Relaxed structures: GaAl2As2Sb

In GaAl2As2Sb, every Al atom was replaced by B or In. Each began in the structure of GaAl2As2Sb, and the atoms and the lattice relaxed within its symmetry.

GaAl2As2Sb (I-4m2), relaxed in LDA (GPAW):
{"group": "I-4m2", "cell": {"a": 4.097, "c": 17.357}, "sites": [["Al", "4e", 0, 0, 0.3419], ["As", "4f", 0, 0.5, 0.0794], ["Ga", "2a", 0, 0, 0], ["Sb", "2d", 0, 0.5, 0.75]]}

GaB2As2Sb (I-4m2), relaxed in LDA (GPAW):
{"group": "I-4m2", "cell": {"a": 3.643, "c": 15.809}, "sites": [["As", "4f", 0, 0.5, 0.0969], ["B", "4e", 0, 0, 0.3324], ["Ga", "2a", 0, 0, 0], ["Sb", "2d", 0, 0.5, 0.75]]}

GaB2As2Sb (I-4m2), relaxed in r2SCAN (VASP):
{"group": "I-4m2", "cell": {"a": 3.689, "c": 15.96}, "sites": [["As", "4f", 0, 0.5, 0.0956], ["B", "4e", 0, 0, 0.3331], ["Ga", "2a", 0, 0, 0], ["Sb", "2d", 0, 0.5, 0.75]]}

GaIn2As2Sb (I-4m2), relaxed in PBEsol (VASP):
{"group": "I-4m2", "cell": {"a": 4.31, "c": 18.282}, "sites": [["As", "4f", 0, 0.5, 0.0713], ["Ga", "2a", 0, 0, 0], ["In", "4e", 0, 0, 0.345], ["Sb", "2d", 0, 0.5, 0.75]]}
